Relaxed structures: Sc4In3N7

In Sc4In3N7, one N atom in 14 (next to 3 In and 3 Sc) was replaced by O or Se. All runs used one cell of 28 atoms, in which the atoms and the lattice relaxed.

Sc4In3N7 (P-1), relaxed in PBEsol (VASP):
{"group": "P-1", "cell": {"a": 3.236, "b": 7.211, "c": 7.832, "alpha": 68.57, "beta": 90.0, "gamma": 77.04}, "sites": [["In", "1b", 0, 0, 0.5], ["In", "2i", 0.2849, 0.4304, 0.3522], ["N", "1a", 0, 0, 0], ["N", "2i", 0.1414, 0.7172, 0.4244], ["N", "2i", 0.2906, 0.4187, 0.8692], ["N", "2i", 0.4289, 0.1422, 0.2763], ["Sc", "2i", 0.1425, 0.7151, 0.9294], ["Sc", "2i", 0.429, 0.142, 0.7866]]}

O substituting for N (next to 3 In and 3 Sc) in Sc4In3N7 (P-1), 1 in 14, relaxed in PBEsol (VASP):
28
Lattice="0.0008 -6.4561 0.0025 7.0241 -1.6148 0.0028 -2.9548 -3.2305 7.2834" pbc="T T T"
Sc 4.823 -4.843 0.503
Sc 4.81 -1.613 0.5
N 2.555 -4.843 0.964
N 2.547 -1.615 0.963
Sc 0.354 -4.843 1.539
Sc 0.365 -1.609 1.519
N 5.21 -6.456 2.042
N 5.2 -3.232 1.993
In 2.965 -6.463 2.574
In 2.955 -3.225 2.567
N 0.718 -6.443 3.139
N 0.723 -3.243 3.138
In 5.542 -8.109 3.597
In 5.547 -4.806 3.594
N 3.366 -8.062 4.184
N 3.382 -4.857 4.181
In 1.11 -8.072 4.722
In 1.177 -4.842 4.7
N -1.136 -8.071 5.264
O -1.16 -4.844 5.323
Sc 3.717 -9.688 5.759
Sc 3.673 -6.463 5.765
N 1.49 -9.699 6.309
N 1.497 -6.447 6.306
Sc -0.747 -9.664 6.808
Sc -0.749 -6.483 6.805
N 4.068 -8.069 7.285
N -2.953 -3.235 7.282

Se substituting for N (next to 3 In and 3 Sc) in Sc4In3N7 (P-1), 1 in 14, relaxed in PBEsol (VASP):
28
Lattice="0.0004 -6.5672 0.0046 7.1248 -1.6422 -0.0123 -3.0137 -3.2886 7.4414" pbc="T T T"
N 7.109 -8.206 0.015
N 7.113 -4.933 0.016
Sc 4.926 -4.968 0.496
Sc 4.862 -1.608 0.46
N 2.596 -1.635 0.989
N 2.611 -4.929 1.076
Sc 0.401 -1.631 1.519
Sc 0.31 -4.943 1.608
N 5.27 -6.576 2.014
N 5.248 -3.28 1.984
In 2.956 -3.24 2.631
In 3.023 -6.604 2.67
N 0.726 -3.265 3.138
N 0.75 -6.579 3.153
In 5.601 -8.339 3.531
In 5.6 -4.802 3.519
N 3.436 -4.925 4.249
N 3.364 -8.229 4.274
In 1.323 -4.882 4.712
In 1.055 -8.22 4.824
Se -1.143 -4.932 5.325
N -1.166 -8.214 5.429
Sc 3.812 -9.847 5.882
Sc 3.523 -6.599 5.943
N 1.52 -9.845 6.46
N 1.488 -6.591 6.482
Sc -0.749 -9.731 7.106
Sc -0.741 -6.7 7.102
